Y3ScHg4 (Im-3m)

Y3ScHg4 was built from YCu (Pm-3m) by replacing 25% of the Y by Sc in an ordered pattern, then replacing Cu by Hg.

How was it computed?
PBE: plane-wave DFT (our DFT code), gave the structure
r2SCAN+SOC: meta-GGA DFT (our DFT code), at the PBE geometry
PET-OMat-S: machine-learned potential, relaxed for itself
LDA: plane-wave DFT (VASP), relaxed for itself

Computing times, on virtual CPUs of a shared Intel Xeon (Granite Rapids) server
Method | k-points | One run
PBE (our DFT code) | 7×7×7 | 44 s on 1 CPU
LDA (VASP) | 7×7×7 | not given
r2SCAN+SOC (our DFT code) | 7×7×7 | 3.6 min on 2 CPUs
PET-OMat-S | n/a | under 1 s on 1 CPU
One run is the wall time to compute the 8-atom cell from scratch, at fixed geometry with those k-points, plus any analysis of its bands, orbitals and charges, which differs between methods.

The density of states is a broadened average over interpolated bands, and can be 20% or more from the value at the Fermi level itself.

What does the calculation predict?
Property | PBE | r2SCAN+SOC | PET-OMat-S | LDA
Formation energy (eV/atom) | −0.489 | n/a | −0.489 | −0.624
Volume per atom (Å³) | 24.97 | n/a | 24.92 | 23.04
Bulk modulus (GPa) | 67 | n/a | 65 | n/a
Density of states at E_F (states/eV per atom) | 1.10 | 0.77 | n/a | 1.14
Shear modulus (GPa) | 27 | n/a | 27 | n/a
Highest phonon at Γ (cm⁻¹) | 156 | n/a | 154 | n/a

It has no band gap in PBE, and the states at the Fermi level are mainly Y d and Sc d.

What is known of its stability?
At 0 K, PBE finds no imaginary vibration at the zone centre.

Where are the atoms?
data_Y3ScHg4
_symmetry_space_group_name_H-M 'Im-3m'
_symmetry_Int_Tables_number 229
_cell_length_a 7.365
_cell_length_b 7.365
_cell_length_c 7.365
_cell_angle_alpha 90
_cell_angle_beta 90
_cell_angle_gamma 90
loop_
_atom_site_label
_atom_site_fract_x
_atom_site_fract_y
_atom_site_fract_z
Hg1 0.25 0.25 0.25
Sc1 0 0 0
Y1 0 0 0.5